Relaxed structures: BaCa2MgSi2O8

In BaCa2MgSi2O8, one Si atom in 6 was replaced by Fe, Ga or Sb. All runs used one cell of 42 atoms, in which the atoms and the lattice relaxed.

BaCa2MgSi2O8 (P-3), relaxed in r2SCAN:
{"group": "P-3", "cell": {"a": 5.425, "c": 6.8}, "sites": [["Ba", "1a", 0, 0, 0], ["Ca", "2d", "1/3", "2/3", 0.3407], ["Mg", "1b", 0, 0, 0.5], ["O", "2d", "1/3", "2/3", 0.0085], ["O", "6g", 0.1163, 0.3544, 0.6752], ["Si", "2d", "1/3", "2/3", 0.7727]]}

Fe substituting for Si in BaCa2MgSi2O8 (P-3), 1 in 6, spin-polarized, relaxed in r2SCAN:
{"group": "R3", "cell": {"a": 9.422, "c": 20.515}, "sites": [["Ba", "9b", 0.0032, 0.6683, 0.3335], ["Ca", "3a", 0, 0, 0.2136], ["Ca", "3a", 0, 0, 0.5516], ["Ca", "3a", 0, 0, 0.8871], ["Ca", "9b", 0.0003, 0.3307, 0.1136], ["Fe", "3a", 0, 0, 0.4057], ["Mg", "9b", 0.0017, 0.6643, 0.5016], ["O", "3a", 0, 0, 0.321], ["O", "3a", 0, 0, 0.6645], ["O", "3a", 0, 0, 0.9969], ["O", "9b", 0.0004, 0.3291, 0.3361], ["O", "9b", 0.0375, 0.8627, 0.1078], ["O", "9b", 0.0441, 0.867, 0.7753], ["O", "9b", 0.0482, 0.86, 0.4448], ["O", "9b", 0.1757, 0.374, 0.2247], ["O", "9b", 0.1759, 0.3736, 0.8913], ["O", "9b", 0.1777, 0.3756, 0.5606], ["Si", "3a", 0, 0, 0.0748], ["Si", "3a", 0, 0, 0.7428], ["Si", "9b", 0.001, 0.334, 0.9245]]}

Fe substituting for Si in BaCa2MgSi2O8 (P-3), 1 in 6, spin-polarized, relaxed in PBEsol:
{"group": "R3", "cell": {"a": 9.395, "c": 20.434}, "sites": [["Ba", "9b", 0.0034, 0.6693, 0.0003], ["Ca", "3a", 0, 0, 0.2178], ["Ca", "3a", 0, 0, 0.5534], ["Ca", "3a", 0, 0, 0.88], ["Ca", "9b", 0.0009, 0.3315, 0.7805], ["Fe", "3a", 0, 0, 0.072], ["Mg", "9b", 0.0015, 0.6643, 0.1682], ["O", "3a", 0, 0, 0.3298], ["O", "3a", 0, 0, 0.6624], ["O", "3a", 0, 0, 0.9873], ["O", "9b", 0.001, 0.3289, 0.0039], ["O", "9b", 0.0397, 0.8631, 0.7743], ["O", "9b", 0.0457, 0.8671, 0.4416], ["O", "9b", 0.049, 0.8605, 0.1112], ["O", "9b", 0.1774, 0.3758, 0.8916], ["O", "9b", 0.1775, 0.3756, 0.5583], ["O", "9b", 0.1793, 0.3772, 0.2276], ["Si", "3a", 0, 0, 0.4088], ["Si", "3a", 0, 0, 0.7409], ["Si", "9b", 0.0008, 0.334, 0.5917]]}

Ga substituting for Si in BaCa2MgSi2O8 (P-3), 1 in 6, spin-polarized, relaxed in r2SCAN:
{"group": "R3", "cell": {"a": 9.435, "c": 20.567}, "sites": [["Ba", "9b", 0.0042, 0.6703, 0.0009], ["Ca", "3a", 0, 0, 0.2178], ["Ca", "3a", 0, 0, 0.5539], ["Ca", "3a", 0, 0, 0.879], ["Ca", "9b", 0.0002, 0.3383, 0.4474], ["Ga", "3a", 0, 0, 0.0736], ["Mg", "9b", 0.0013, 0.6708, 0.5008], ["O", "3a", 0, 0, 0.3315], ["O", "3a", 0, 0, 0.6637], ["O", "3a", 0, 0, 0.9862], ["O", "9b", 0.0134, 0.3443, 0.669], ["O", "9b", 0.0372, 0.8629, 0.7743], ["O", "9b", 0.0509, 0.8722, 0.4421], ["O", "9b", 0.0514, 0.8563, 0.1114], ["O", "9b", 0.1751, 0.3733, 0.8916], ["O", "9b", 0.1771, 0.3742, 0.5572], ["O", "9b", 0.1774, 0.3765, 0.229], ["Si", "3a", 0, 0, 0.4099], ["Si", "3a", 0, 0, 0.7414], ["Si", "9b", 0.0036, 0.3357, 0.5906]]}

Ga substituting for Si in BaCa2MgSi2O8 (P-3), 1 in 6, spin-polarized, relaxed in PBEsol:
{"group": "R3", "cell": {"a": 9.41, "c": 20.487}, "sites": [["Ba", "9b", 0.0022, 0.663, 0.0008], ["Ca", "3a", 0, 0, 0.2123], ["Ca", "3a", 0, 0, 0.551], ["Ca", "3a", 0, 0, 0.8871], ["Ca", "9b", 0.001, 0.338, 0.7809], ["Ga", "3a", 0, 0, 0.4058], ["Mg", "9b", 0.001, 0.6703, 0.8343], ["O", "3a", 0, 0, 0.3182], ["O", "3a", 0, 0, 0.6634], ["O", "3a", 0, 0, 0.996], ["O", "9b", 0.0141, 0.3448, 0.0036], ["O", "9b", 0.039, 0.863, 0.1074], ["O", "9b", 0.0508, 0.8712, 0.775], ["O", "9b", 0.0536, 0.8575, 0.4445], ["O", "9b", 0.1768, 0.3753, 0.2253], ["O", "9b", 0.1778, 0.3751, 0.8905], ["O", "9b", 0.1794, 0.3779, 0.563], ["Si", "3a", 0, 0, 0.0743], ["Si", "3a", 0, 0, 0.7424], ["Si", "9b", 0.0032, 0.3354, 0.9247]]}

Sb substituting for Si in BaCa2MgSi2O8 (P-3), 1 in 6, spin-polarized, relaxed in r2SCAN:
42
Lattice="5.4048 -0.0105 6.7889 -2.8236 4.6837 6.8779 -2.8543 -4.758 6.9168" pbc="T T T"
Mg -0.059 0.007 3.424
O 1.552 -0.595 4.598
O -1.356 -1.163 4.66
O -0.416 1.592 4.652
O -2.838 -1.615 6.923
O 2.64 -1.558 6.881
Ba -0.106 -0.08 6.873
O -0.755 2.825 7.228
Si -0.087 -3.227 8.401
Si -2.875 1.556 8.447
Si 2.623 1.607 8.379
O 0.325 -1.736 8.966
O 3.756 0.561 8.964
O -1.527 -3.628 9.121
Ca 2.687 -1.566 9.143
O -1.723 0.556 9.062
O 1.21 1.152 9.093
O -2.639 3.021 9.154
Ca -2.824 -1.598 9.265
Ca -0.192 3.099 9.326
Mg -0.048 -0.028 10.221
O -1.265 -1.304 11.14
Ca -0.108 -3.289 11.344
O 2.221 -3.061 11.443
O 1.548 -0.527 11.435
Ca -2.889 1.58 11.377
Ca 2.617 1.585 11.371
O -4.029 -0.492 11.515
O -0.459 1.622 11.497
O 1.28 3.59 11.483
Si 2.596 -1.601 12.1
Si -0.147 3.097 12.161
Sb -2.72 -1.535 12.485
O 2.348 1.473 13.639
Ba 2.528 -4.712 13.721
O -0.345 -3.101 13.679
Ba 0.057 0.016 13.716
O -2.957 1.386 13.669
O -1.836 0.401 15.936
O 0.17 -1.706 15.957
O 1.109 1.065 15.955
Mg -0.221 -0.047 17.119

Sb substituting for Si in BaCa2MgSi2O8 (P-3), 1 in 6, spin-polarized, relaxed in PBEsol:
42
Lattice="5.3857 -0.0088 6.7572 -2.8177 4.6737 6.8502 -2.8492 -4.7458 6.8873" pbc="T T T"
Mg -0.06 0.013 3.409
O 1.553 -0.577 4.577
O -0.431 1.582 4.642
O -1.335 -1.169 4.651
Ba -0.1 -0.074 6.841
Ba -2.854 -4.687 6.901
O -2.837 -1.612 6.921
O 2.624 -1.547 6.874
O -0.798 2.812 7.217
Si 2.607 1.612 8.327
Si -0.092 -3.222 8.354
Si -2.864 1.557 8.396
O 0.332 -1.725 8.915
O 3.739 0.55 8.902
O -1.717 0.543 9.015
O -1.541 -3.611 9.08
Ca 2.681 -1.56 9.107
O 1.19 1.167 9.053
O -2.629 3.023 9.119
Ca -2.817 -1.588 9.24
Ca -0.2 3.095 9.295
Mg -0.05 -0.024 10.176
O -1.254 -1.309 11.096
Ca -0.114 -3.279 11.29
Ca -2.883 1.571 11.321
Ca 2.608 1.589 11.316
O 2.199 -3.06 11.402
O 1.548 -0.509 11.384
O 1.291 3.576 11.442
O -4.011 -0.48 11.464
O -0.473 1.614 11.453
Si 2.587 -1.596 12.06
Si -0.146 3.092 12.121
Sb -2.708 -1.532 12.458
O -0.389 -3.07 13.592
O -2.961 1.36 13.588
O 2.316 1.465 13.552
Ba 0.065 0.018 13.656
O 0.182 -1.69 15.879
O -1.842 0.383 15.867
O 1.09 1.074 15.88
Mg -0.227 -0.045 17.047
